Relaxed structures: Zr3Si5C8

In Zr3Si5C8, every Zr atom was replaced by Ti, Nb, Hf or W. Each began in the structure of Zr3Si5C8, and the atoms and the lattice relaxed within its symmetry.

Zr3Si5C8 (P3m1), relaxed in r2SCAN (VASP):
{"group": "P3m1", "cell": {"a": 3.25, "c": 21.934}, "sites": [["C", "1a", 0, 0, 0.0156], ["C", "1a", 0, 0, 0.2415], ["C", "1a", 0, 0, 0.4975], ["C", "1a", 0, 0, 0.7571], ["C", "1b", "1/3", "2/3", 0.1279], ["C", "1b", "1/3", "2/3", 0.6104], ["C", "1c", "2/3", "1/3", 0.3864], ["C", "1c", "2/3", "1/3", 0.8693], ["Si", "1a", 0, 0, 0.1013], ["Si", "1a", 0, 0, 0.585], ["Si", "1a", 0, 0, 0.8434], ["Si", "1b", "1/3", "2/3", 0.2155], ["Si", "1c", "2/3", "1/3", 0.4708], ["Zr", "1a", 0, 0, 0.3447], ["Zr", "1b", "1/3", "2/3", 0.7134], ["Zr", "1c", "2/3", "1/3", 0.9723]]}

Ti3Si5C8 (P3m1), relaxed in r2SCAN (VASP):
{"group": "P3m1", "cell": {"a": 3.161, "c": 21.011}, "sites": [["C", "1a", 0, 0, 0.0084], ["C", "1a", 0, 0, 0.2456], ["C", "1a", 0, 0, 0.4982], ["C", "1a", 0, 0, 0.7537], ["C", "1b", "1/3", "2/3", 0.1268], ["C", "1b", "1/3", "2/3", 0.6164], ["C", "1c", "2/3", "1/3", 0.3809], ["C", "1c", "2/3", "1/3", 0.8715], ["Si", "1a", 0, 0, 0.0983], ["Si", "1a", 0, 0, 0.5894], ["Si", "1a", 0, 0, 0.8441], ["Si", "1b", "1/3", "2/3", 0.2182], ["Si", "1c", "2/3", "1/3", 0.4695], ["Ti", "1a", 0, 0, 0.345], ["Ti", "1b", "1/3", "2/3", 0.7155], ["Ti", "1c", "2/3", "1/3", 0.9706]]}

Ti3Si5C8 (P3m1), relaxed in PBEsol (GPAW):
{"group": "P3m1", "cell": {"a": 3.157, "c": 20.976}, "sites": [["C", "1a", 0, 0, 0.008], ["C", "1a", 0, 0, 0.2459], ["C", "1a", 0, 0, 0.4982], ["C", "1a", 0, 0, 0.7535], ["C", "1b", "1/3", "2/3", 0.1268], ["C", "1b", "1/3", "2/3", 0.6167], ["C", "1c", "2/3", "1/3", 0.3804], ["C", "1c", "2/3", "1/3", 0.8717], ["Si", "1a", 0, 0, 0.0982], ["Si", "1a", 0, 0, 0.5898], ["Si", "1a", 0, 0, 0.8444], ["Si", "1b", "1/3", "2/3", 0.2185], ["Si", "1c", "2/3", "1/3", 0.4694], ["Ti", "1a", 0, 0, 0.3449], ["Ti", "1b", "1/3", "2/3", 0.7154], ["Ti", "1c", "2/3", "1/3", 0.9704]]}

Nb3Si5C8 (P3m1), relaxed in r2SCAN (VASP):
{"group": "P3m1", "cell": {"a": 3.173, "c": 21.675}, "sites": [["C", "1a", 0, 0, 0.0131], ["C", "1a", 0, 0, 0.2426], ["C", "1a", 0, 0, 0.4983], ["C", "1a", 0, 0, 0.7552], ["C", "1b", "1/3", "2/3", 0.1276], ["C", "1b", "1/3", "2/3", 0.6135], ["C", "1c", "2/3", "1/3", 0.3845], ["C", "1c", "2/3", "1/3", 0.8697], ["Nb", "1a", 0, 0, 0.3429], ["Nb", "1b", "1/3", "2/3", 0.7139], ["Nb", "1c", "2/3", "1/3", 0.97], ["Si", "1a", 0, 0, 0.1009], ["Si", "1a", 0, 0, 0.5878], ["Si", "1a", 0, 0, 0.8439], ["Si", "1b", "1/3", "2/3", 0.2168], ["Si", "1c", "2/3", "1/3", 0.4714]]}

Nb3Si5C8 (P3m1), relaxed in PBEsol (GPAW):
{"group": "P3m1", "cell": {"a": 3.164, "c": 21.624}, "sites": [["C", "1a", 0, 0, 0.0124], ["C", "1a", 0, 0, 0.2432], ["C", "1a", 0, 0, 0.4984], ["C", "1a", 0, 0, 0.7547], ["C", "1b", "1/3", "2/3", 0.1275], ["C", "1b", "1/3", "2/3", 0.6142], ["C", "1c", "2/3", "1/3", 0.384], ["C", "1c", "2/3", "1/3", 0.8699], ["Nb", "1a", 0, 0, 0.3427], ["Nb", "1b", "1/3", "2/3", 0.7138], ["Nb", "1c", "2/3", "1/3", 0.9693], ["Si", "1a", 0, 0, 0.1007], ["Si", "1a", 0, 0, 0.5884], ["Si", "1a", 0, 0, 0.8441], ["Si", "1b", "1/3", "2/3", 0.217], ["Si", "1c", "2/3", "1/3", 0.4716]]}

Hf3Si5C8 (P3m1), relaxed in r2SCAN (VASP):
{"group": "P3m1", "cell": {"a": 3.244, "c": 21.709}, "sites": [["C", "1a", 0, 0, 0.014], ["C", "1a", 0, 0, 0.2425], ["C", "1a", 0, 0, 0.4976], ["C", "1a", 0, 0, 0.7562], ["C", "1b", "1/3", "2/3", 0.1276], ["C", "1b", "1/3", "2/3", 0.6118], ["C", "1c", "2/3", "1/3", 0.3852], ["C", "1c", "2/3", "1/3", 0.8699], ["Hf", "1a", 0, 0, 0.345], ["Hf", "1b", "1/3", "2/3", 0.714], ["Hf", "1c", "2/3", "1/3", 0.9722], ["Si", "1a", 0, 0, 0.1005], ["Si", "1a", 0, 0, 0.5858], ["Si", "1a", 0, 0, 0.8433], ["Si", "1b", "1/3", "2/3", 0.216], ["Si", "1c", "2/3", "1/3", 0.4704]]}

Hf3Si5C8 (P3m1), relaxed in PBEsol (GPAW):
{"group": "P3m1", "cell": {"a": 3.24, "c": 21.749}, "sites": [["C", "1a", 0, 0, 0.0142], ["C", "1a", 0, 0, 0.2423], ["C", "1a", 0, 0, 0.4977], ["C", "1a", 0, 0, 0.7564], ["C", "1b", "1/3", "2/3", 0.1277], ["C", "1b", "1/3", "2/3", 0.6116], ["C", "1c", "2/3", "1/3", 0.3853], ["C", "1c", "2/3", "1/3", 0.8698], ["Hf", "1a", 0, 0, 0.3444], ["Hf", "1b", "1/3", "2/3", 0.7135], ["Hf", "1c", "2/3", "1/3", 0.9718], ["Si", "1a", 0, 0, 0.1009], ["Si", "1a", 0, 0, 0.586], ["Si", "1a", 0, 0, 0.8437], ["Si", "1b", "1/3", "2/3", 0.2161], ["Si", "1c", "2/3", "1/3", 0.4707]]}

W3Si5C8 (P3m1), relaxed in PBEsol (GPAW):
{"group": "P3m1", "cell": {"a": 3.09, "c": 21.818}, "sites": [["C", "1a", 0, 0, 0.0125], ["C", "1a", 0, 0, 0.2435], ["C", "1a", 0, 0, 0.4999], ["C", "1a", 0, 0, 0.7552], ["C", "1b", "1/3", "2/3", 0.1274], ["C", "1b", "1/3", "2/3", 0.6161], ["C", "1c", "2/3", "1/3", 0.3844], ["C", "1c", "2/3", "1/3", 0.871], ["Si", "1a", 0, 0, 0.1004], ["Si", "1a", 0, 0, 0.5881], ["Si", "1a", 0, 0, 0.8451], ["Si", "1b", "1/3", "2/3", 0.2162], ["Si", "1c", "2/3", "1/3", 0.4718], ["W", "1a", 0, 0, 0.34], ["W", "1b", "1/3", "2/3", 0.7121], ["W", "1c", "2/3", "1/3", 0.9683]]}

Ti3Si5C8 (P3m1), held on the lattice of Zr3Si5C8, relaxed in r2SCAN (VASP):
{"group": "P3m1", "cell": {"a": 3.25, "c": 21.933}, "sites": [["C", "1a", 0, 0, 0.0086], ["C", "1a", 0, 0, 0.2456], ["C", "1a", 0, 0, 0.4981], ["C", "1a", 0, 0, 0.7536], ["C", "1b", "1/3", "2/3", 0.1266], ["C", "1b", "1/3", "2/3", 0.6165], ["C", "1c", "2/3", "1/3", 0.3811], ["C", "1c", "2/3", "1/3", 0.8717], ["Si", "1a", 0, 0, 0.098], ["Si", "1a", 0, 0, 0.589], ["Si", "1a", 0, 0, 0.8438], ["Si", "1b", "1/3", "2/3", 0.2177], ["Si", "1c", "2/3", "1/3", 0.4692], ["Ti", "1a", 0, 0, 0.3453], ["Ti", "1b", "1/3", "2/3", 0.716], ["Ti", "1c", "2/3", "1/3", 0.9713]]}

Ti3Si5C8 (P3m1), held on the lattice of Zr3Si5C8, relaxed in PBEsol (GPAW):
{"group": "P3m1", "cell": {"a": 3.238, "c": 21.868}, "sites": [["C", "1a", 0, 0, 0.0082], ["C", "1a", 0, 0, 0.2459], ["C", "1a", 0, 0, 0.4981], ["C", "1a", 0, 0, 0.7535], ["C", "1b", "1/3", "2/3", 0.1266], ["C", "1b", "1/3", "2/3", 0.6168], ["C", "1c", "2/3", "1/3", 0.3807], ["C", "1c", "2/3", "1/3", 0.872], ["Si", "1a", 0, 0, 0.098], ["Si", "1a", 0, 0, 0.5893], ["Si", "1a", 0, 0, 0.844], ["Si", "1b", "1/3", "2/3", 0.218], ["Si", "1c", "2/3", "1/3", 0.4692], ["Ti", "1a", 0, 0, 0.345], ["Ti", "1b", "1/3", "2/3", 0.7158], ["Ti", "1c", "2/3", "1/3", 0.9709]]}
